Relaxed structures: Cu3NbS4

The amount of P in Cu3NbS4 was varied, by putting it in place of one S atom in cells of 32, 16 and 8 atoms. In each cell the atoms and the lattice relaxed.

P substituting for S in Cu3NbS4 (P-43m), 6.25% P, relaxed in PBEsol (Quantum ESPRESSO):
{"group": "R3m", "cell": {"a": 15.312, "c": 9.374}, "sites": [["Cu", "9b", 0.083, 0.1661, 0.168], ["Cu", "9b", 0.1646, 0.0823, 0.8302], ["Cu", "18c", 0.0836, 0.4166, 0.1665], ["Nb", "3a", 0, 0, 0.0009], ["Nb", "9b", 0.0007, 0.5003, 0.0005], ["P", "3a", 0, 0, 0.75], ["S", "9b", 0.0008, 0.5004, 0.7547], ["S", "9b", 0.0845, 0.1691, 0.4164], ["S", "9b", 0.1645, 0.0823, 0.0828], ["S", "18c", 0.0849, 0.4151, 0.4153]]}

P substituting for S in Cu3NbS4 (P-43m), 12.5% P, relaxed in PBEsol (Quantum ESPRESSO):
{"group": "R3m", "cell": {"a": 7.623, "c": 18.922}, "sites": [["Cu", "9b", 0.0004, 0.5002, 0.2505], ["Cu", "9b", 0.1677, 0.3354, 0.0828], ["Nb", "3a", 0, 0, 0.5011], ["Nb", "3a", 0, 0, 0.9993], ["P", "3a", 0, 0, 0.3761], ["S", "3a", 0, 0, 0.8777], ["S", "9b", 0.1682, 0.3363, 0.208], ["S", "9b", 0.1692, 0.3383, 0.7073]]}

P substituting for S in Cu3NbS4 (P-43m), 25% P, relaxed in PBEsol (Quantum ESPRESSO):
{"group": "R3m", "cell": {"a": 7.582, "c": 9.568}, "sites": [["Cu", "9b", 0.0013, 0.5007, 0.5], ["Nb", "3a", 0, 0, 0.0007], ["P", "3a", 0, 0, 0.7537], ["S", "9b", 0.0019, 0.501, 0.7485]]}
